Relaxed structures: TiPtNiZn

In TiPtNiZn, one Ti atom in 8 was replaced by Nb, Hf or Ta. All runs used one cell of 32 atoms, in which the atoms and the lattice relaxed.

TiPtNiZn (I-4m2), relaxed in HSE06:
{"group": "I-4m2", "cell": {"a": 3.873, "c": 7.222}, "sites": [["Ni", "2d", 0, 0.5, 0.75], ["Pt", "2c", 0, 0.5, 0.25], ["Ti", "2a", 0, 0, 0], ["Zn", "2b", 0, 0, 0.5]]}

TiPtNiZn (I-4m2), relaxed in HSEsol:
{"group": "I-4m2", "cell": {"a": 3.83, "c": 7.18}, "sites": [["Ni", "2d", 0, 0.5, 0.75], ["Pt", "2c", 0, 0.5, 0.25], ["Ti", "2a", 0, 0, 0], ["Zn", "2b", 0, 0, 0.5]]}

Nb substituting for Ti in TiPtNiZn (I-4m2), 1 in 8, relaxed in r2SCAN:
{"group": "I-4m2", "cell": {"a": 7.735, "c": 14.569}, "sites": [["Nb", "2a", 0, 0, 0], ["Ni", "8i", 0, 0.2499, 0.8737], ["Ni", "8i", 0, 0.2505, 0.3751], ["Pt", "8i", 0, 0.25, 0.6254], ["Pt", "8i", 0, 0.2518, 0.1263], ["Ti", "2b", 0, 0, 0.5], ["Ti", "4f", 0, 0.5, 0.5008], ["Ti", "8h", 0.2498, 0.2502, 0.25], ["Zn", "2c", 0, 0.5, 0.25], ["Zn", "2d", 0, 0.5, 0.75], ["Zn", "4e", 0, 0, 0.2504], ["Zn", "8g", 0.2485, 0.2485, 0.5]]}

Nb substituting for Ti in TiPtNiZn (I-4m2), 1 in 8, relaxed in PBEsol:
{"group": "I-4m2", "cell": {"a": 7.664, "c": 14.602}, "sites": [["Nb", "2a", 0, 0, 0], ["Ni", "8i", 0, 0.2499, 0.8735], ["Ni", "8i", 0, 0.2503, 0.375], ["Pt", "8i", 0, 0.2499, 0.6254], ["Pt", "8i", 0, 0.2517, 0.1263], ["Ti", "2b", 0, 0, 0.5], ["Ti", "4f", 0, 0.5, 0.5008], ["Ti", "8h", 0.2497, 0.2503, 0.25], ["Zn", "2c", 0, 0.5, 0.25], ["Zn", "2d", 0, 0.5, 0.75], ["Zn", "4e", 0, 0, 0.2504], ["Zn", "8g", 0.2486, 0.2486, 0.5]]}

Nb substituting for Ti in TiPtNiZn (I-4m2), 1 in 8, relaxed in HSE06:
{"group": "I-4m2", "cell": {"a": 7.769, "c": 14.454}, "sites": [["Nb", "2a", 0, 0, 0], ["Ni", "8i", 0, 0.2498, 0.8729], ["Ni", "8i", 0, 0.2506, 0.3752], ["Pt", "8i", 0, 0.25, 0.6253], ["Pt", "8i", 0, 0.2513, 0.1261], ["Ti", "2b", 0, 0, 0.5], ["Ti", "4f", 0, 0.5, 0.5008], ["Ti", "8h", 0.2496, 0.2504, 0.25], ["Zn", "2c", 0, 0.5, 0.25], ["Zn", "2d", 0, 0.5, 0.75], ["Zn", "4e", 0, 0, 0.2507], ["Zn", "8g", 0.2491, 0.2491, 0.5]]}

Nb substituting for Ti in TiPtNiZn (I-4m2), 1 in 8, relaxed in HSEsol:
{"group": "I-4m2", "cell": {"a": 7.68, "c": 14.384}, "sites": [["Nb", "2a", 0, 0, 0], ["Ni", "8i", 0, 0.2498, 0.8727], ["Ni", "8i", 0, 0.2505, 0.3752], ["Pt", "8i", 0, 0.25, 0.6253], ["Pt", "8i", 0, 0.2515, 0.1263], ["Ti", "2b", 0, 0, 0.5], ["Ti", "4f", 0, 0.5, 0.5008], ["Ti", "8h", 0.2497, 0.2503, 0.25], ["Zn", "2c", 0, 0.5, 0.25], ["Zn", "2d", 0, 0.5, 0.75], ["Zn", "4e", 0, 0, 0.2507], ["Zn", "8g", 0.2492, 0.2492, 0.5]]}

Hf substituting for Ti in TiPtNiZn (I-4m2), 1 in 8, relaxed in r2SCAN:
{"group": "I-4m2", "cell": {"a": 7.742, "c": 14.613}, "sites": [["Hf", "2a", 0, 0, 0], ["Ni", "8i", 0, 0.249, 0.3749], ["Ni", "8i", 0, 0.2541, 0.8731], ["Pt", "8i", 0, 0.2492, 0.6258], ["Pt", "8i", 0, 0.2553, 0.1264], ["Ti", "2b", 0, 0, 0.5], ["Ti", "4f", 0, 0.5, 0.501], ["Ti", "8h", 0.2499, 0.2501, 0.75], ["Zn", "2c", 0, 0.5, 0.25], ["Zn", "2d", 0, 0.5, 0.75], ["Zn", "4e", 0, 0, 0.2485], ["Zn", "8g", 0.2462, 0.2462, 0.5]]}

Hf substituting for Ti in TiPtNiZn (I-4m2), 1 in 8, relaxed in PBEsol:
{"group": "I-4m2", "cell": {"a": 7.68, "c": 14.622}, "sites": [["Hf", "2a", 0, 0, 0], ["Ni", "8i", 0, 0.2489, 0.3748], ["Ni", "8i", 0, 0.2539, 0.8731], ["Pt", "8i", 0, 0.2491, 0.6258], ["Pt", "8i", 0, 0.2554, 0.1263], ["Ti", "2b", 0, 0, 0.5], ["Ti", "4f", 0, 0.5, 0.5012], ["Ti", "8h", 0.2499, 0.2501, 0.75], ["Zn", "2c", 0, 0.5, 0.25], ["Zn", "2d", 0, 0.5, 0.75], ["Zn", "4e", 0, 0, 0.2484], ["Zn", "8g", 0.246, 0.246, 0.5]]}

Hf substituting for Ti in TiPtNiZn (I-4m2), 1 in 8, relaxed in HSE06:
{"group": "I-4m2", "cell": {"a": 7.781, "c": 14.5}, "sites": [["Hf", "2a", 0, 0, 0], ["Ni", "8i", 0, 0.249, 0.3746], ["Ni", "8i", 0, 0.2539, 0.8728], ["Pt", "8i", 0, 0.2494, 0.6256], ["Pt", "8i", 0, 0.2555, 0.1265], ["Ti", "2b", 0, 0, 0.5], ["Ti", "4f", 0, 0.5, 0.5009], ["Ti", "8h", 0.2499, 0.2501, 0.75], ["Zn", "2c", 0, 0.5, 0.25], ["Zn", "2d", 0, 0.5, 0.75], ["Zn", "4e", 0, 0, 0.2488], ["Zn", "8g", 0.2463, 0.2463, 0.5]]}

Hf substituting for Ti in TiPtNiZn (I-4m2), 1 in 8, relaxed in HSEsol:
{"group": "I-4m2", "cell": {"a": 7.696, "c": 14.411}, "sites": [["Hf", "2a", 0, 0, 0], ["Ni", "8i", 0, 0.249, 0.3747], ["Ni", "8i", 0, 0.2538, 0.8728], ["Pt", "8i", 0, 0.2494, 0.6256], ["Pt", "8i", 0, 0.2555, 0.1265], ["Ti", "2b", 0, 0, 0.5], ["Ti", "4f", 0, 0.5, 0.5009], ["Ti", "8h", 0.2499, 0.2501, 0.75], ["Zn", "2c", 0, 0.5, 0.25], ["Zn", "2d", 0, 0.5, 0.75], ["Zn", "4e", 0, 0, 0.2488], ["Zn", "8g", 0.2463, 0.2463, 0.5]]}

Ta substituting for Ti in TiPtNiZn (I-4m2), 1 in 8, relaxed in r2SCAN:
{"group": "I-4m2", "cell": {"a": 7.742, "c": 14.536}, "sites": [["Ni", "8i", 0, 0.2498, 0.875], ["Ni", "8i", 0, 0.2505, 0.3749], ["Pt", "8i", 0, 0.25, 0.6255], ["Pt", "8i", 0, 0.2513, 0.1255], ["Ta", "2a", 0, 0, 0], ["Ti", "2b", 0, 0, 0.5], ["Ti", "4f", 0, 0.5, 0.5007], ["Ti", "8h", 0.2498, 0.2502, 0.25], ["Zn", "2c", 0, 0.5, 0.25], ["Zn", "2d", 0, 0.5, 0.75], ["Zn", "4e", 0, 0, 0.2502], ["Zn", "8g", 0.2477, 0.2477, 0.5]]}

Ta substituting for Ti in TiPtNiZn (I-4m2), 1 in 8, relaxed in PBEsol:
{"group": "I-4m2", "cell": {"a": 7.672, "c": 14.575}, "sites": [["Ni", "8i", 0, 0.2499, 0.8747], ["Ni", "8i", 0, 0.2504, 0.3748], ["Pt", "8i", 0, 0.25, 0.6256], ["Pt", "8i", 0, 0.2515, 0.1256], ["Ta", "2a", 0, 0, 0], ["Ti", "2b", 0, 0, 0.5], ["Ti", "4f", 0, 0.5, 0.5008], ["Ti", "8h", 0.2497, 0.2503, 0.25], ["Zn", "2c", 0, 0.5, 0.25], ["Zn", "2d", 0, 0.5, 0.75], ["Zn", "4e", 0, 0, 0.2502], ["Zn", "8g", 0.2477, 0.2477, 0.5]]}

Ta substituting for Ti in TiPtNiZn (I-4m2), 1 in 8, relaxed in HSE06:
{"group": "I-4m2", "cell": {"a": 7.791, "c": 14.385}, "sites": [["Ni", "8i", 0, 0.25, 0.8746], ["Ni", "8i", 0, 0.2505, 0.3747], ["Pt", "8i", 0, 0.25, 0.6253], ["Pt", "8i", 0, 0.2513, 0.1252], ["Ta", "2a", 0, 0, 0], ["Ti", "2b", 0, 0, 0.5], ["Ti", "4f", 0, 0.5, 0.5007], ["Ti", "8h", 0.2497, 0.2503, 0.25], ["Zn", "2c", 0, 0.5, 0.25], ["Zn", "2d", 0, 0.5, 0.75], ["Zn", "4e", 0, 0, 0.2502], ["Zn", "8g", 0.2477, 0.2477, 0.5]]}

Ta substituting for Ti in TiPtNiZn (I-4m2), 1 in 8, relaxed in HSEsol:
{"group": "I-4m2", "cell": {"a": 7.7, "c": 14.32}, "sites": [["Ni", "8i", 0, 0.2501, 0.8744], ["Ni", "8i", 0, 0.2504, 0.3747], ["Pt", "8i", 0, 0.25, 0.6254], ["Pt", "8i", 0, 0.2515, 0.1253], ["Ta", "2a", 0, 0, 0], ["Ti", "2b", 0, 0, 0.5], ["Ti", "4f", 0, 0.5, 0.5008], ["Ti", "8h", 0.2497, 0.2503, 0.25], ["Zn", "2c", 0, 0.5, 0.25], ["Zn", "2d", 0, 0.5, 0.75], ["Zn", "4e", 0, 0, 0.2502], ["Zn", "8g", 0.2477, 0.2477, 0.5]]}
